Relaxed structures: SnSi6C

Films of SnSi6C with (010) faces were cut to different thicknesses. Each has the bulk's composition, and bare surfaces. Indices refer to the conventional cell of the ordered crystal (Cm). The in-plane lattice was held at the bulk's, and all atoms relaxed.

SnSi6C (Cm), relaxed in r2SCAN:
{"group": "Cm", "cell": {"a": 12.299, "b": 3.71, "c": 6.594, "beta": 99.66}, "sites": [["C", "2a", 0.0636, 0, 0.6863], ["Si", "2a", 0.1144, 0.5, 0.815], ["Si", "2a", 0.128, 0, 0.4426], ["Si", "2a", 0.307, 0.5, 0.9121], ["Si", "2a", 0.3199, 0, 0.4589], ["Si", "2a", 0.3503, 0, 0.1199], ["Si", "2a", 0.4053, 0.5, 0.6332], ["Sn", "2a", 0.0614, 0.5, 0.182]]}

SnSi6C (Cm), relaxed in PBEsol:
{"group": "Cm", "cell": {"a": 12.233, "b": 3.649, "c": 6.646, "beta": 99.49}, "sites": [["C", "2a", 0.0639, 0, 0.6882], ["Si", "2a", 0.1143, 0.5, 0.8119], ["Si", "2a", 0.1288, 0, 0.4477], ["Si", "2a", 0.307, 0.5, 0.9095], ["Si", "2a", 0.3204, 0, 0.4583], ["Si", "2a", 0.3481, 0, 0.1204], ["Si", "2a", 0.406, 0.5, 0.6347], ["Sn", "2a", 0.0615, 0.5, 0.1793]]}

The (010) surface of SnSi6C (Cm), 3.6 Å film, relaxed in r2SCAN:
16
Lattice="6.5941 -0.0171 0 -2.0317 12.1289 0 0 0 14.8242" pbc="T T F"
Sn 3.643 11.557 5.474
Si -0.689 8.151 6.272
Si 3.437 2.679 6.377
Si -0.997 10.391 6.815
Si 5.333 1.518 7.029
Si 1.928 10.637 7.136
Si 2.088 1.14 7.339
C 0.334 11.476 7.321
C 1.35 5.411 7.503
Si 1.072 7.204 7.485
Si 2.944 4.572 7.688
Si 4.317 7.583 7.795
Si 0.019 4.327 8.009
Si 2.421 8.743 8.447
Si 0.326 2.086 8.552
Sn 4.659 5.492 9.351

The (010) surface of SnSi6C (Cm), 3.6 Å film, relaxed in PBEsol:
16
Lattice="6.6452 -0.0002 0 -2.0166 12.066 0 0 0 14.8242" pbc="T T F"
Sn 3.716 11.523 5.498
Si -0.661 8.111 6.25
Si 3.482 2.678 6.386
Si -0.993 10.33 6.852
Si 5.37 1.514 7.074
Si 1.965 10.592 7.121
Si 2.101 1.146 7.335
C 0.36 11.418 7.314
C 1.368 5.385 7.51
Si 1.093 7.179 7.489
Si 2.973 4.559 7.703
Si 4.362 7.548 7.75
Si 0.015 4.297 7.973
Si 2.474 8.711 8.438
Si 0.348 2.078 8.574
Sn 4.724 5.49 9.326

The (010) surface of SnSi6C (Cm), 5.5 Å film, relaxed in r2SCAN:
24
Lattice="6.5941 -0.0171 0 -2.0317 12.1289 0 0 0 16.6484" pbc="T T F"
Sn 3.415 10.923 5.851
Si -0.594 8.339 6.117
Si 2.789 2.032 6.192
C 1.596 5.503 6.745
Si 2.942 4.315 6.816
Si 4.888 1.242 6.936
Si -0.792 10.491 7.028
Si 1.232 7.239 7.094
Si 1.988 1.314 8.324
Si -0.102 2.353 8.324
Si 0.745 4.839 8.324
Sn 4.773 5.485 8.324
Si 4.975 8.405 8.324
Si 2.706 8.994 8.324
Si 2.061 11.387 8.324
C 0.182 11.505 8.324
Si 1.232 7.239 9.554
Si -0.792 10.491 9.62
Si 4.888 1.242 9.712
Si 2.942 4.315 9.833
C 1.596 5.503 9.903
Si 2.789 2.032 10.456
Si -0.594 8.339 10.532
Sn 3.415 10.923 10.797

The (010) surface of SnSi6C (Cm), 5.5 Å film, relaxed in PBEsol:
24
Lattice="6.6452 -0.0002 0 -2.0166 12.066 0 0 0 16.6484" pbc="T T F"
Sn 3.45 10.828 5.893
Si -0.597 8.298 6.108
Si 2.799 2.016 6.172
C 1.644 5.491 6.749
Si 2.985 4.284 6.852
Si 4.908 1.254 6.954
Si -0.768 10.459 7.023
Si 1.254 7.223 7.09
Si 2.025 1.331 8.324
Si -0.094 2.351 8.324
Si 0.792 4.819 8.324
Sn 4.853 5.469 8.324
Si 5.052 8.382 8.324
Si 2.762 8.967 8.324
Si 2.095 11.355 8.324
C 0.21 11.459 8.324
Si 1.254 7.223 9.558
Si -0.768 10.459 9.625
Si 4.908 1.254 9.695
Si 2.985 4.284 9.797
C 1.644 5.491 9.9
Si 2.799 2.016 10.477
Si -0.597 8.298 10.54
Sn 3.45 10.828 10.756

The (010) surface of SnSi6C (Cm), 7.3 Å film, relaxed in r2SCAN:
32
Lattice="6.5941 -0.0171 0 -2.0317 12.1289 0 0 0 18.4726" pbc="T T F"
Si 5.613 2.032 6.062
Si -0.908 8.279 6.064
Si 2.818 4.544 6.37
Sn 3.534 11.664 6.719
C 1.291 5.387 6.838
Si 0.994 7.151 6.862
Si 3.491 2.419 6.997
Si -0.945 10.255 7.286
Sn 4.552 5.3 8.124
Si 0.137 2.196 8.184
Si 0.432 4.567 8.214
Si 4.635 8.019 8.223
Si 2.322 8.312 8.336
Si 2.17 1.026 8.37
Si 1.904 10.597 8.373
C 0.144 11.22 8.539
C 1.16 5.156 9.933
Si 3.338 2.248 10.137
Si 2.92 4.532 10.1
Si 1.155 7.091 10.103
Si 5.651 1.954 10.25
Si -0.878 8.261 10.289
Si -0.584 10.631 10.258
Sn 3.536 11.364 10.348
Si 0.071 4.191 11.187
Si 2.475 8.483 11.475
Si 2.01 1.086 11.61
C 0.275 11.452 11.634
Sn 4.55 5.6 11.754
Si 1.803 10.608 12.102
Si 0.107 2.215 12.408
Si 4.597 8.096 12.41

The (010) surface of SnSi6C (Cm), 7.3 Å film, relaxed in PBEsol:
32
Lattice="6.6452 -0.0002 0 -2.0166 12.066 0 0 0 18.4726" pbc="T T F"
Si 5.607 2.052 6.083
Si -0.898 8.21 6.091
Si 2.891 4.531 6.475
Sn 3.578 11.613 6.747
C 1.338 5.371 6.848
Si 1.011 7.132 6.953
Si 3.549 2.406 7.17
Si -0.943 10.19 7.317
Si 0.132 2.182 8.159
Si 0.473 4.534 8.208
Sn 4.653 5.339 8.185
Si 4.687 8.026 8.26
Si 2.137 0.985 8.399
Si 2.379 8.294 8.395
Si 1.935 10.555 8.39
C 0.169 11.142 8.548
C 1.177 5.109 9.924
Si 3.387 2.261 10.078
Si 2.943 4.522 10.083
Si 1.129 7.018 10.073
Si 5.696 1.993 10.213
Si -0.876 8.215 10.314
Si -0.535 10.567 10.265
Sn 3.645 11.372 10.288
Si 0.065 4.157 11.156
Si 2.54 8.439 11.302
Si 2.019 1.099 11.52
C 0.33 11.404 11.624
Sn 4.586 5.58 11.726
Si 1.883 10.564 11.998
Si 0.11 2.177 12.382
Si 4.598 8.085 12.39

The (010) surface of SnSi6C (Cm), 9.1 Å film, relaxed in r2SCAN:
40
Lattice="6.5941 -0.0171 0 -2.0317 12.1289 0 0 0 20.2968" pbc="T T F"
Si -0.703 8.357 6.034
Sn 3.443 11.236 6.039
Si 3.005 2.167 6.215
Si 5.131 1.556 6.844
Si 2.763 4.39 6.939
Si 1.101 7.158 6.895
C 1.276 5.377 6.967
Si -0.884 10.386 7.174
Si 4.738 8.144 8.138
Si 2.218 1.162 8.24
Sn 4.63 5.501 8.225
Si 1.97 10.67 8.179
Si 0.169 2.37 8.277
Si 2.411 8.38 8.286
C 0.205 11.359 8.443
Si 0.458 4.702 8.471
Si 5.472 1.751 10.148
Si 3.173 2.178 10.148
Si 2.983 4.543 10.148
C 1.245 5.316 10.148
Si 1.357 7.252 10.148
Si -0.674 8.447 10.148
Si -0.489 10.769 10.148
Sn 3.536 11.334 10.148
Si 0.458 4.702 11.826
C 0.205 11.359 11.854
Si 0.169 2.37 12.02
Si 2.411 8.38 12.01
Si 2.218 1.162 12.057
Sn 4.63 5.501 12.072
Si 1.97 10.67 12.117
Si 4.738 8.144 12.159
Si -0.884 10.386 13.123
C 1.276 5.377 13.33
Si 2.763 4.39 13.358
Si 1.101 7.158 13.401
Si 5.131 1.556 13.452
Si 3.005 2.167 14.082
Si -0.703 8.357 14.263
Sn 3.443 11.236 14.258

The (010) surface of SnSi6C (Cm), 9.1 Å film, relaxed in PBEsol:
40
Lattice="6.6452 -0.0002 0 -2.0166 12.066 0 0 0 20.2968" pbc="T T F"
Si -0.7 8.315 6.055
Sn 3.516 11.168 6.074
Si 3.06 2.167 6.231
Si 5.16 1.531 6.942
C 1.298 5.34 6.987
Si 1.099 7.122 6.951
Si 2.793 4.354 7.067
Si -0.862 10.341 7.22
Si 2.253 1.169 8.243
Si 4.78 8.17 8.159
Si 2.003 10.634 8.191
Si 0.195 2.355 8.294
Sn 4.69 5.529 8.267
Si 2.447 8.351 8.306
Si 0.466 4.682 8.49
C 0.244 11.318 8.456
Si 5.513 1.747 10.148
Si 3.205 2.165 10.148
Si 2.986 4.513 10.148
C 1.255 5.286 10.148
Si 1.378 7.206 10.148
Si -0.646 8.406 10.148
Si -0.444 10.724 10.148
Sn 3.612 11.257 10.148
Si 0.466 4.682 11.807
C 0.244 11.318 11.841
Si 0.195 2.355 12.003
Sn 4.69 5.529 12.03
Si 2.447 8.351 11.991
Si 2.253 1.169 12.053
Si 4.78 8.17 12.138
Si 2.003 10.634 12.106
Si -0.862 10.341 13.077
Si 2.793 4.354 13.23
C 1.298 5.34 13.31
Si 1.099 7.122 13.346
Si 5.16 1.531 13.355
Si 3.06 2.167 14.066
Si -0.7 8.315 14.242
Sn 3.516 11.168 14.223
